Computed properties of CsBiZr2O6 (P4/mmm)

This crystal was built from KScZr2O6 (P4/mmm; itself made from BaTaO3 by substitution) by replacing Sc by La, then replacing La by Bi, then replacing K by Cs.

How was it computed?
VASP relaxed the cell in PBEsol, with PBE PAW potentials (O, Zr_sv, Cs_sv, Bi_d), a 520 eV cutoff, Gaussian smearing of 0.02 eV. That geometry also served for the hybrid HSE06@PBE (GPAW) and rSCAN (VASP). A copy was also relaxed with the machine-learned potential SevenNet-l3i5.

Computing times, on virtual CPUs of a shared server
Method | k-points | One run
PBEsol (VASP) | 6×6×3 | not given
rSCAN (VASP) | 6×6×3 | not given
HSE06@PBE (GPAW) | 4×4×2 | 3.2 min on 4 CPUs
SevenNet-l3i5 | n/a | 1 s on 1 CPU
One run is the wall time to compute the 10-atom cell from scratch, at fixed geometry with those k-points, plus any analysis of its bands, orbitals and charges, which differs between methods.

A machine-learned potential finds that this structure, once disturbed, distorts and gains at least 100 meV per atom. Spin-orbit coupling is left out of the properties listed below, though the crystal holds Bi.

What does the calculation predict?
Property | Method and value
Band gap (eV) | PBEsol gives 2.01, HSE06@PBE gives 3.52, rSCAN gives 2.51
Formation energy (eV/atom) | PBEsol gives −2.585, SevenNet-l3i5 gives −2.399
Volume per atom (Å³) | PBEsol gives 14.33, SevenNet-l3i5 gives 15.02
Bulk modulus (GPa) | SevenNet-l3i5 gives 145
Harmonic-mean electron mass (m_e) | PBEsol gives 0.362, rSCAN gives 0.395

In PBEsol the gap is indirect; the valence edge is mainly O p; the conduction edge is mainly Bi p.

What is known of its stability?
At 0 K, SevenNet-l3i5 finds it unstable, with imaginary vibration at the zone centre (down to 166i cm⁻¹).

Where are the atoms?
Tetragonal, P4/mmm (No. 123), with a = 4.163 Å, c = 8.267 Å
O 1c (1/2, 1/2, 0), 4i (0, 1/2, 0.211), 1d (1/2, 1/2, 1/2)
Cs 1b (0, 0, 1/2)
Bi 1a (0, 0, 0)
Zr 2h (1/2, 1/2, 0.246)